Relaxed structures: SnGe7Se8

One point defect at a time was put into SnGe7Se8: Ge vacancy (site 1 of 7); Se vacancy (site 5 of 8); Se vacancy (site 8 of 8). The perfect cell has 32 atoms. Its lattice was held, and the atoms relaxed.

SnGe7Se8 (Pm), relaxed in rVV10 (our DFT code):
{"group": "Pm", "cell": {"a": 8.993, "b": 3.989, "c": 11.396, "beta": 90.18}, "sites": [["Ge", "1a", 0.3144, 0, 0.3723], ["Ge", "1a", 0.441, 0, 0.8657], ["Ge", "1a", 0.8149, 0, 0.3739], ["Ge", "1b", 0.0651, 0.5, 0.1307], ["Ge", "1b", 0.1864, 0.5, 0.6237], ["Ge", "1b", 0.5605, 0.5, 0.1299], ["Ge", "1b", 0.6877, 0.5, 0.6291], ["Se", "1a", 0.2572, 0, 0.1455], ["Se", "1a", 0.4935, 0, 0.6401], ["Se", "1a", 0.7534, 0, 0.148], ["Se", "1a", 0.9943, 0, 0.6407], ["Se", "1b", 0.007, 0.5, 0.3543], ["Se", "1b", 0.2477, 0.5, 0.8491], ["Se", "1b", 0.5068, 0.5, 0.3552], ["Se", "1b", 0.7275, 0.5, 0.8557], ["Sn", "1a", 0.9426, 0, 0.8862]]}

SnGe7Se8 (Pm), relaxed in r2SCAN+rVV10 (our DFT code):
{"group": "Pm", "cell": {"a": 9.098, "b": 3.84, "c": 11.086, "beta": 90.02}, "sites": [["Ge", "1a", 0.3108, 0, 0.3753], ["Ge", "1a", 0.4435, 0, 0.8683], ["Ge", "1a", 0.8102, 0, 0.376], ["Ge", "1b", 0.0616, 0.5, 0.1289], ["Ge", "1b", 0.191, 0.5, 0.6208], ["Ge", "1b", 0.5578, 0.5, 0.1264], ["Ge", "1b", 0.6913, 0.5, 0.6266], ["Se", "1a", 0.0062, 0, 0.6437], ["Se", "1a", 0.2467, 0, 0.1494], ["Se", "1a", 0.5038, 0, 0.6433], ["Se", "1a", 0.7439, 0, 0.1504], ["Se", "1b", 0.2575, 0.5, 0.846], ["Se", "1b", 0.4964, 0.5, 0.3513], ["Se", "1b", 0.7383, 0.5, 0.8527], ["Se", "1b", 0.9957, 0.5, 0.3519], ["Sn", "1a", 0.9454, 0, 0.8889]]}

SnGe7Se8 (Pm), relaxed in LDA (CP2K):
{"group": "Pm", "cell": {"a": 8.507, "b": 3.865, "c": 10.835, "beta": 90.14}, "sites": [["Ge", "1a", 0.3074, 0, 0.3778], ["Ge", "1a", 0.4489, 0, 0.8708], ["Ge", "1a", 0.8081, 0, 0.3807], ["Ge", "1b", 0.0582, 0.5, 0.1269], ["Ge", "1b", 0.1938, 0.5, 0.6187], ["Ge", "1b", 0.5541, 0.5, 0.1244], ["Ge", "1b", 0.6943, 0.5, 0.623], ["Se", "1a", 0.2558, 0, 0.1443], ["Se", "1a", 0.4946, 0, 0.6381], ["Se", "1a", 0.752, 0, 0.1474], ["Se", "1a", 0.9956, 0, 0.6379], ["Se", "1b", 0.0054, 0.5, 0.3568], ["Se", "1b", 0.2501, 0.5, 0.8507], ["Se", "1b", 0.5051, 0.5, 0.3562], ["Se", "1b", 0.7277, 0.5, 0.8559], ["Sn", "1a", 0.9488, 0, 0.8904]]}

A neutral Ge vacancy (site 1 of 7) in SnGe7Se8 (Pm), 32-atom cell, relaxed in rVV10 (our DFT code) (doubtful: the cells may differ in a second way, such as a distortion that only some of them made, so their differences needn't come from the stated change):
31
Lattice="0 -7.9777 0 8.9929 0 -0.0145 -0.0176 3.9888 11.3963" pbc="T T T"
Ge 5.996 -5.983 1.418
Ge 1.748 -1.994 1.392
Ge 5.612 -1.994 1.403
Se 3.527 -3.952 1.485
Se 7.728 -3.974 1.524
Se 3.527 -0.036 1.485
Se 7.728 -0.015 1.524
Ge 3.546 -3.996 4.079
Ge 8.115 -3.973 4.118
Ge 3.546 0.007 4.079
Ge 8.115 -0.016 4.118
Se 0.853 -5.983 4.236
Se 5.317 -5.983 4.345
Se 0.864 -1.994 4.266
Se 5.344 -1.994 4.377
Ge 0.793 1.994 6.899
Se 7.978 -3.988 7.094
Ge 0.824 -1.994 7.115
Ge 5.234 -1.994 7.059
Se 7.978 -0.001 7.094
Ge 5.222 1.994 7.082
Se 3.452 -3.984 7.236
Se 3.452 -0.005 7.236
Ge 3.186 -3.918 9.907
Ge 3.186 -0.071 9.907
Sn 7.838 -4.008 9.979
Se 1.36 -1.994 10.002
Sn 7.838 0.019 9.979
Se 1.468 1.994 10.037
Se 5.802 1.994 10.05
Se 5.853 -1.994 10.093

A neutral Ge vacancy (site 1 of 7) in SnGe7Se8 (Pm), 32-atom cell, relaxed in LDA (CP2K) (doubtful: the cells may differ in a second way, such as a distortion that only some of them made, so their differences needn't come from the stated change):
31
Lattice="0 -7.7304 0 8.5074 0 -0.0108 -0.0129 3.8652 10.8351" pbc="T T T"
Ge 5.542 -5.798 1.393
Se 3.265 -3.837 1.382
Se 7.249 -3.838 1.438
Ge 1.507 -1.933 1.356
Ge 5.228 -1.933 1.375
Se 3.265 -0.029 1.382
Se 7.249 -0.027 1.438
Se 0.936 -5.798 3.988
Ge 3.386 -3.868 3.952
Ge 7.733 -3.861 3.959
Se 0.985 -1.933 4.044
Ge 3.386 0.003 3.952
Ge 7.733 -0.005 3.959
Se 5.177 -5.798 4.069
Se 5.158 -1.933 4.084
Ge 0.831 1.933 6.6
Se 7.534 -3.854 6.709
Se 7.534 -0.011 6.709
Se 3.285 -3.864 6.822
Ge 0.882 -1.933 6.846
Ge 5.057 -1.933 6.764
Se 3.285 -0.001 6.822
Ge 5.057 1.933 6.792
Sn 7.394 -3.878 9.503
Ge 3.057 -3.828 9.465
Se 1.232 -1.933 9.522
Se 5.354 -1.933 9.506
Ge 3.057 -0.037 9.465
Sn 7.394 0.013 9.503
Se 1.273 1.933 9.484
Se 5.344 1.933 9.487

A neutral Se vacancy (site 5 of 8) in SnGe7Se8 (Pm), 32-atom cell, relaxed in rVV10 (our DFT code):
31
Lattice="0 -7.9777 0 8.9929 0 -0.0145 -0.0176 3.9888 11.3963" pbc="T T T"
Ge 0.561 -5.983 1.409
Ge 5.02 -5.983 1.452
Ge 0.562 -1.994 1.517
Ge 5.008 -1.994 1.469
Se 2.297 -3.988 1.642
Se 6.754 -3.975 1.623
Se 2.297 -0.001 1.642
Se 6.754 -0.014 1.623
Se 0.039 -5.983 3.978
Se 4.573 -5.983 4.023
Se 4.531 -1.994 4.045
Se 0.06 -1.994 4.058
Ge 2.818 -4.005 4.22
Ge 7.31 -4 4.22
Ge 2.818 0.016 4.22
Ge 7.31 0.011 4.22
Ge 1.703 1.994 7.07
Ge 1.707 -1.994 7.17
Ge 6.209 -1.994 7.172
Se 8.957 -3.981 7.268
Se 8.957 -0.008 7.268
Se 4.557 -4.064 7.373
Se 4.557 0.075 7.373
Ge 6.394 1.994 7.444
Se 2.198 1.994 9.641
Se 2.188 -1.994 9.736
Se 6.561 -1.994 9.735
Ge 3.951 -3.992 9.905
Ge 3.951 0.003 9.905
Sn 8.234 -4.272 9.973
Sn 8.234 0.283 9.973

A neutral Se vacancy (site 5 of 8) in SnGe7Se8 (Pm), 32-atom cell, relaxed in r2SCAN+rVV10 (our DFT code):
31
Lattice="0 -7.6806 0 9.098 0 -0.0017 -0.0021 3.8403 11.0856" pbc="T T T"
Ge 0.55 -5.76 1.333
Ge 5.053 -5.76 1.376
Ge 5.028 -1.92 1.421
Ge 0.539 -1.92 1.461
Se 2.237 -3.838 1.631
Se 6.742 -3.824 1.629
Se 2.237 -0.003 1.631
Se 6.742 -0.016 1.629
Se 9.047 -5.76 3.821
Se 4.525 -5.76 3.869
Se 4.49 -1.92 3.917
Se 9.063 -1.92 3.929
Ge 2.815 -3.859 4.134
Ge 7.363 -3.853 4.144
Ge 2.815 0.019 4.134
Ge 7.363 0.013 4.144
Ge 1.758 1.92 6.863
Ge 1.783 -1.92 6.951
Ge 6.33 -1.92 6.953
Se 0.079 -3.829 7.135
Se 0.079 -0.011 7.135
Se 4.727 -3.918 7.195
Se 4.727 0.078 7.195
Ge 6.537 1.92 7.212
Se 2.367 -1.92 9.432
Se 6.727 -1.92 9.446
Se 2.345 1.92 9.354
Ge 4.065 -3.859 9.648
Ge 4.065 0.018 9.648
Sn 8.356 -4.122 9.741
Sn 8.356 0.281 9.741

A neutral Se vacancy (site 5 of 8) in SnGe7Se8 (Pm), 32-atom cell, relaxed in LDA (CP2K):
31
Lattice="0 -7.7304 0 8.5074 0 -0.0108 -0.0129 3.8652 10.8351" pbc="T T T"
Ge 0.464 -5.798 1.281
Ge 4.699 -5.798 1.326
Ge 0.469 -1.933 1.418
Ge 4.672 -1.933 1.359
Se 2.163 -3.862 1.54
Se 6.379 -3.848 1.542
Se 2.163 -0.003 1.54
Se 6.379 -0.017 1.542
Se 0.033 -5.798 3.797
Se 4.32 -5.798 3.837
Se 0.052 -1.933 3.898
Se 4.277 -1.933 3.879
Ge 2.609 -3.88 4.067
Ge 6.863 -3.883 4.096
Ge 2.609 0.015 4.067
Ge 6.863 0.018 4.096
Ge 1.684 -1.933 6.744
Ge 1.679 1.933 6.663
Ge 5.934 -1.933 6.764
Se 8.486 -3.853 6.875
Se 8.486 -0.012 6.875
Se 4.319 -3.939 6.991
Se 4.319 0.074 6.991
Ge 6.113 1.933 7.024
Se 2.101 1.933 9.182
Se 2.081 -1.933 9.261
Se 6.207 -1.933 9.265
Sn 7.852 -4.146 9.529
Ge 3.799 -3.852 9.474
Ge 3.799 -0.013 9.474
Sn 7.852 0.28 9.529

A neutral Se vacancy (site 8 of 8) in SnGe7Se8 (Pm), 32-atom cell, relaxed in rVV10 (our DFT code):
31
Lattice="0 -7.9777 0 8.9929 0 -0.0145 -0.0176 3.9888 11.3963" pbc="T T T"
Ge 4.982 -5.983 1.446
Ge 0.562 -1.994 1.496
Ge 4.982 -1.994 1.54
Se 2.184 -4.061 1.732
Se 6.735 -3.99 1.67
Se 6.735 0.001 1.67
Se 2.184 0.072 1.732
Ge 0.329 -5.983 1.768
Se 4.553 -5.983 4.019
Se 0.001 -1.994 4.021
Ge 7.607 -4.287 4.089
Se 4.553 -1.994 4.087
Ge 7.607 0.298 4.089
Ge 2.807 -3.994 4.281
Ge 2.807 0.006 4.281
Ge 1.672 -1.994 7.071
Ge 6.2 -1.994 7.126
Ge 1.684 1.994 7.1
Se 8.938 -4.004 7.231
Se 8.938 0.015 7.231
Ge 6.209 1.994 7.198
Se 4.446 -3.992 7.279
Se 4.446 0.003 7.279
Se 2.198 -1.994 9.64
Se 6.549 -1.994 9.711
Se 2.232 1.994 9.675
Ge 3.957 -3.978 9.843
Ge 3.957 -0.011 9.843
Se 6.53 1.994 9.777
Sn 8.488 -3.977 10.073
Sn 8.488 -0.012 10.073

A neutral Se vacancy (site 8 of 8) in SnGe7Se8 (Pm), 32-atom cell, relaxed in r2SCAN+rVV10 (our DFT code):
31
Lattice="0 -7.6806 0 9.098 0 -0.0017 -0.0021 3.8403 11.0856" pbc="T T T"
Ge 5.023 -5.76 1.386
Ge 0.531 -1.92 1.428
Ge 5.018 -1.92 1.481
Ge 0.296 -5.76 1.658
Se 2.112 -3.91 1.7
Se 6.727 -3.847 1.677
Se 6.727 0.007 1.677
Se 2.112 0.07 1.7
Se 4.478 -5.76 3.875
Se 4.467 -1.92 3.941
Se 9.026 -1.92 3.88
Ge 7.731 -4.182 3.973
Ge 7.731 0.342 3.973
Ge 2.772 -3.856 4.17
Ge 2.772 0.016 4.17
Ge 1.734 -1.92 6.851
Ge 6.298 -1.92 6.914
Ge 1.758 1.92 6.907
Ge 6.324 1.92 7.003
Se 0.057 -3.856 7.101
Se 4.593 -3.848 7.125
Se 0.057 0.015 7.101
Se 4.593 0.008 7.125
Se 2.333 -1.92 9.345
Se 6.722 -1.92 9.416
Se 2.356 1.92 9.405
Se 6.711 1.92 9.512
Ge 4.042 -3.826 9.614
Ge 4.042 -0.015 9.614
Sn 8.619 -3.826 9.849
Sn 8.619 -0.014 9.849

A neutral Se vacancy (site 8 of 8) in SnGe7Se8 (Pm), 32-atom cell, relaxed in LDA (CP2K):
31
Lattice="0 -7.7304 0 8.5074 0 -0.0108 -0.0129 3.8652 10.8351" pbc="T T T"
Ge 4.653 -5.798 1.301
Ge 0.472 -1.933 1.399
Ge 4.646 -1.933 1.382
Se 6.357 -3.859 1.557
Se 6.357 -0.006 1.557
Ge 0.233 -5.798 1.688
Se 2.053 -3.94 1.65
Se 2.053 0.075 1.65
Se 4.312 -5.798 3.827
Se 8.482 -1.933 3.845
Se 4.32 -1.933 3.885
Ge 7.075 -4.142 3.972
Ge 7.075 0.276 3.972
Ge 2.619 -3.857 4.142
Ge 2.619 -0.008 4.142
Ge 1.646 -1.933 6.662
Ge 5.935 -1.933 6.701
Ge 1.669 1.933 6.712
Se 8.472 -3.882 6.848
Se 8.472 0.017 6.848
Ge 5.948 1.933 6.788
Se 4.225 -3.873 6.893
Se 4.225 0.008 6.893
Se 2.11 -1.933 9.173
Se 6.197 -1.933 9.225
Se 2.138 1.933 9.234
Se 6.185 1.933 9.304
Ge 3.822 -3.856 9.41
Ge 3.822 -0.009 9.41
Sn 8.091 -3.846 9.634
Sn 8.091 -0.019 9.634
